Trigonal MgGa2Se4 from first principles

This crystal was built from MgV2O4 (R3m) by replacing V by Ga, then replacing O by Se.

How was it computed?
HSE06: hybrid DFT (VASP), gave the structure
r2SCAN: meta-GGA DFT (VASP), relaxed for itself
SevenNet-0: machine-learned potential, relaxed for itself

Computing times, on virtual CPUs of a shared Intel Xeon server
Method | k-points | One run
HSE06 (VASP) | 3×3×3 | 17 min on 16 CPUs
r2SCAN (VASP) | 6×6×6 | 4.1 min on 8 CPUs
LAK (VASP) | 6×6×6 | 17 min on 4 CPUs
SevenNet-0 | n/a | under 1 s on 1 CPU
One run is the wall time to compute the 14-atom cell from scratch, at fixed geometry with those k-points, plus any analysis of its bands, orbitals and charges, which differs between methods. Semilocal runs correct the energies, forces and stresses of HSE06 (VASP) for a coarse k-mesh, and a single run's time leaves them out.

The HSE06 k-mesh is coarse, which can put its gap about 0.05 eV off.

Where are the atoms?
data_MgGa2Se4
_symmetry_space_group_name_H-M 'R3m'
_symmetry_Int_Tables_number 160
_cell_length_a 7.655
_cell_length_b 7.655
_cell_length_c 18.821
_cell_angle_alpha 90
_cell_angle_beta 90
_cell_angle_gamma 120
loop_
_atom_site_label
_atom_site_fract_x
_atom_site_fract_y
_atom_site_fract_z
Se1 0 0 0.7594
Se2 0 0 0.246
Se3 0.5121 0.0243 0.245
Se4 0.1561 0.3122 0.0897
Mg1 0 0 0.9985
Mg2 0 0 0.6221
Ga1 0 0 0.382
Ga2 0.3465 0.1732 0.17

What does the calculation predict?
Property | Method and value
Band gap (eV) | HSE06 gives 0.53, r2SCAN gives 0.13
Formation energy (eV/atom) | HSE06 gives −0.777, r2SCAN gives −0.791, SevenNet-0 gives −0.652
Volume per atom (Å³) | HSE06 gives 22.74, r2SCAN gives 22.81, SevenNet-0 gives 23.52

In HSE06 the conduction edge is mainly Ga s and Se s. MS1 in the program VASP has no result, as its relaxation didn't settle in 14 steps.

What has been measured?
A sample of this composition has been made, with a cell that fits I-4 (Wang et al., 2022).

What is known of its stability?
At 0 K, SevenNet-0 finds a vibration that is very soft or unstable.